CsMn2F6 (Fd-3m)

The starting structure is that of RbNi2F6 (Fd-3m), with Ni replaced by Mn, and Rb replaced by Cs.

Method
VASP relaxed the atoms and the lattice in PBE+U, with PBE PAW potentials (F, Mn_pv, Cs_sv), a 520 eV cutoff, Gaussian smearing of 0.05 eV, U = 3.9 eV on Mn d and 4×4×4 k-points along the computed cell's own vectors. r2SCAN was run once at that geometry, with no U, from the same starting spins. The spins are collinear and spin–orbit coupling is left out, so no moment has an orbital part. An atom's moment is the part within a sphere round it, so the atoms' moments needn't add up to the cell's. In a test, such moments on V to Ni lay typically 0.2 to 0.4 μB from measured ordered moments. In a test, a search of spin orders like the one below ended with antiparallel spins for three in four known antiferromagnets, and with parallel ones for seven in eight ferromagnets.

Computing times, on virtual CPUs of a shared Intel Xeon server
Method | k-points | Work | Runs | Total CPU time
PBE+U (VASP) | 4×4×4 | 1 cell of 18 atoms, relaxed | 5 | 3 h
r2SCAN (VASP) | 4×4×4 | 1 cell of 18 atoms, fixed geometry | 1 | 43 min
A total includes any relaxation, mostly from another method's geometry, and further runs for band edges, spin states, other properties or references, whose cells and meshes can differ.

A machine-learned potential finds that the relaxed structure, once disturbed, distorts and gains about 5 meV per atom or more. In a metal, r2SCAN tends to overstate moments. The PBE+U formation energy is against the pure elements, each relaxed by the same method but with no U on Mn. It includes the fitted corrections of Wang et al. (2021) that the Materials Project uses: −0.462 eV for each F and −1.668 eV for each Mn. In a test on known compounds, such values lay typically 0.05 eV per atom from measured enthalpies, and over 0.18 in one case of ten. It doesn't show whether the crystal is stable against other compounds.

Structure
The crystal is cubic (Fd-3m). Its 18-atom cell in extended XYZ format, in Å:
18
Lattice="0 5.3846 5.3846 5.3846 0 5.3846 5.3846 5.3846 0" pbc="T T T"
F 0.626 2.692 2.692
F 5.385 5.385 8.703
F 5.385 5.385 2.066
F 4.758 2.692 2.692
F 2.066 5.385 5.385
F 2.692 2.692 4.758
F 2.692 0.626 2.692
F 5.385 2.066 5.385
F 5.385 8.703 5.385
F 2.692 4.758 2.692
F 8.703 5.385 5.385
F 2.692 2.692 0.626
Mn 1.346 4.038 4.038
Mn 4.038 4.038 1.346
Mn 4.038 1.346 4.038
Mn 1.346 1.346 1.346
Cs 8.077 8.077 8.077
Cs 5.385 5.385 5.385

Spin moments in μB, in the same order of atoms:
PBE+U: 0.00 0.00 0.00 0.00 0.00 0.00 0.00 0.00 0.00 0.00 0.00 0.00 4.36 4.36 4.36 4.36 0.00 0.00
r2SCAN: 0.04 0.04 0.04 0.04 0.04 0.04 0.04 0.04 0.04 0.04 0.04 0.04 4.24 4.24 4.24 4.24 0.00 0.00

Results
Net spin moment of the 18-atom cell: PBE+U gives 18.00 μB, r2SCAN gives 18.00 μB
Formation energy: PBE+U gives −2.969 eV/atom
Volume: PBE+U gives 17.35 Å³ per atom

In PBE+U the state given has parallel spins, and no gap or one of under 0.1 eV. Its spins started with sizes of 5 μB on Mn. The crystal was first relaxed from a start with parallel spins, and two other patterns of signs were then tried at that geometry. The first state is the one given. The nearest other had antiparallel spins that cancel, and lay 91 meV per atom of Mn above it. An order that wasn't tried may lie lower. The relaxation kept the symmetry of the atoms and their starting spins. Any distortions of under 0.02 Å were then averaged out.